Tetragonal Mg3Cd3Sb4 from first principles

This crystal was modelled from Mg3Cd3P4 (P-42m; itself made from Cd3As2 by substitution) by replacing P by Sb.

VASP relaxed the cell in PBEsol, with PBE PAW potentials (Mg, Cd, Sb), a 450 eV cutoff, Gaussian smearing of 0.02 eV. That geometry also served for TASK (GPAW). A copy was also relaxed with the machine-learned potential PET-OMat-S.

Computing times, on virtual CPUs of a shared server
Method | k-points | One run
PBEsol (VASP) | 4×4×4 | not given
TASK (GPAW) | 4×4×4 | 4 min on 6 CPUs
PET-OMat-S | n/a | under 1 s on 1 CPU
One run is the wall time to compute the 10-atom cell from scratch, at fixed geometry with those k-points, plus any analysis of its bands, orbitals and charges, which differs between methods.

A machine-learned potential finds that this structure, once disturbed, distorts and gains at least 80 meV per atom.

The crystal is tetragonal (P-42m). Its primitive cell in fractional coordinates:
a, b, c = 6.7, 6.7, 6.553 Å; α, β, γ = 90°, 90°, 90°
Mg 0.5 0.5 0
Mg 0 0.5 0
Mg 0.5 0 0
Sb 0.2474 0.2474 0.7574
Sb 0.7526 0.7526 0.7574
Sb 0.7526 0.2474 0.2426
Sb 0.2474 0.7526 0.2426
Cd 0.5 0 0.5
Cd 0 0 0.5
Cd 0 0.5 0.5

Property | Method and value
Band gap (eV) | PBEsol gives 0.00, TASK gives 0.34
Formation energy (eV/atom) | PBEsol gives −0.035, PET-OMat-S gives −0.055
Volume per atom (Å³) | PBEsol gives 29.41, PET-OMat-S gives 31.16
Highest TO phonon at Γ (cm⁻¹) | PBEsol gives 258, PET-OMat-S gives 230

It has no band gap in PBEsol.

At 0 K, PBEsol finds it unstable, with imaginary vibration at the zone centre (down to 41i cm⁻¹).